Co3Cu2In (C2/m)

Co3Cu2In was built from Co3Cu2Al (C2/m; itself made from Cu by substitution) by replacing Al by In.

Structure relaxed by PBEsol in the program GPAW. Also run on that structure: TM (VASP). Relaxed separately: the machine-learned potential SevenNet-0.

Computing times, on virtual CPUs of a shared Intel Xeon server
Method | k-points | One run
PBEsol (GPAW) | 14×14×6 | 6.2 min on 8 CPUs
TM (VASP) | 14×14×6 | not given
SevenNet-0 | n/a | under 1 s on 1 CPU
PBEsol+DMFT (w2dynamics) | 10×10×8 | not given
One run is the wall time to compute the 6-atom cell from scratch, at fixed geometry with those k-points, plus any analysis of its bands, orbitals and charges, which differs between methods. DMFT's k-points and times are for primitive cells, which can have fewer atoms, and one run covers its bands and all the iterations of its loop.

The cell's proportions changed by 75% as it relaxed. TM is Tao and Mo's meta-GGA, which comes from an expansion of the density matrix. The density of states is a broadened average over interpolated bands, and can be 20% or more from the value at the Fermi level itself. The spins were started parallel, and another order may lie lower.

data_Co3Cu2In
_symmetry_space_group_name_H-M 'C2/m'
_symmetry_Int_Tables_number 12
_cell_length_a 8.354
_cell_length_b 3.575
_cell_length_c 5.292
_cell_angle_alpha 90
_cell_angle_beta 110.89
_cell_angle_gamma 90
loop_
_atom_site_label
_atom_site_fract_x
_atom_site_fract_y
_atom_site_fract_z
In1 0 0 0
Co1 0 0 0.5
Co2 0.3394 0 0.1877
Cu1 0.3238 0 0.6533

Property | PBEsol | SevenNet-0 | TM
Formation energy (eV/atom) | 0.203 | 0.160 | n/a
Spin moment per atom (μB) | 0.71 | n/a | 0.76
Volume per atom (Å³) | 12.31 | 12.76 | n/a
Bulk modulus (GPa) | n/a | 148 | n/a
Density of states at E_F (states/eV per atom) | 1.37 | n/a | 0.75

It has no band gap in PBEsol, and the states at the Fermi level are mainly Co d. Dynamical mean-field theory (PBEsol+DMFT in w2dynamics; U = 7.3 eV and J = 0.88 eV on Co d) describes the paramagnet at 600 K. Such results depend on U and J. The paramagnet is a metal whose quasiparticles are damped, so its mass enhancement is rough. It has a mass enhancement of 3.3 and unscreened d moments of up to 1.1 μB.

At 0 K, SevenNet-0 finds no imaginary vibration in a supercell of 48 atoms. In PBEsol it is unstable against its elements.